Computed properties of Pb2Ti2O3S3 (Cm)

The starting structure is that of PbZrO3 (Amm2), with Zr replaced by Ti and half of the O replaced by S in one ordered arrangement.

How was it computed?
We optimised the atoms and lattice with plane-wave PBEsol in VASP, keeping the symmetry. We then ran the hybrid PBE0 (VASP) on the result. For comparison we relaxed it with the machine-learned potential MACE-MPA-0.

Computing times, on virtual CPUs of a shared server
Method | k-points | One run
PBEsol (VASP) | 8×8×4 | 3.5 min on 8 CPUs
revTPSS (VASP) | 8×8×4 | 10 min on 8 CPUs
PBE0 (VASP) | 4×4×2 | 14 min on 16 CPUs
MACE-MPA-0 | n/a | under 1 s on 1 CPU
One run is the wall time to compute the 10-atom cell from scratch, at fixed geometry with those k-points, plus any analysis of its bands, orbitals and charges, which differs between methods.

A machine-learned potential finds that this structure, once disturbed, distorts and gains at least 35 meV per atom. Spin-orbit coupling is left out of the properties listed below, though the crystal holds Pb. The formation energy's elemental references include the S8 molecule.

Where are the atoms?
The crystal is monoclinic (Cm). Its primitive cell in fractional coordinates:
a, b, c = 4.613, 4.613, 8.689 Å; α, β, γ = 88.78°, 88.78°, 87.79°
O 0.51 0.0687 0.3062
O 0.0687 0.51 0.3062
O 0.5648 0.5648 0.4899
S 0.5546 0.0473 0.7384
S 0.0473 0.5546 0.7384
S 0.5553 0.5553 0.0246
Ti 0.5422 0.5422 0.6932
Ti 0.4489 0.4489 0.2868
Pb 0.9653 0.9653 0.9719
Pb 0.9569 0.9569 0.4444

What is known of its stability?
At 0 K, MACE-MPA-0 finds a vibration that is very soft or unstable.

What does the calculation predict?
Property | Method and value
Band gap (eV) | PBEsol gives 0.00, PBE0 gives 1.02
Formation energy (eV/atom) | PBEsol gives −1.576, MACE-MPA-0 gives −1.614
Volume per atom (Å³) | PBEsol gives 18.47, MACE-MPA-0 gives 19.58

It has no band gap in PBEsol.